Relaxed structures: Zn4Se3Te

In Zn4Se3Te, every Zn atom was replaced by Mg, Mn, Cd or Hg. Each began in the structure of Zn4Se3Te, and the atoms and the lattice relaxed within its symmetry.

Mn4Se3Te (Cm), held on the lattice of Zn4Se3Te, spin-polarized, relaxed in PBEsol (VASP):
{"group": "Cm", "cell": {"a": 15.078, "b": 4.064, "c": 7.023, "beta": 117.75}, "sites": [["Mn", "2a", 0.2497, 0, 0.5636], ["Mn", "2a", 0.2623, 0.5, 0.1206], ["Mn", "2a", 0.4923, 0.5, 0.6613], ["Mn", "2a", 0.4963, 0, 0.1553], ["Se", "2a", 0.182, 0.5, 0.3513], ["Se", "2a", 0.4335, 0, 0.7629], ["Se", "2a", 0.4444, 0.5, 0.2757], ["Te", "2a", 0.1895, 0, 0.8593]]}
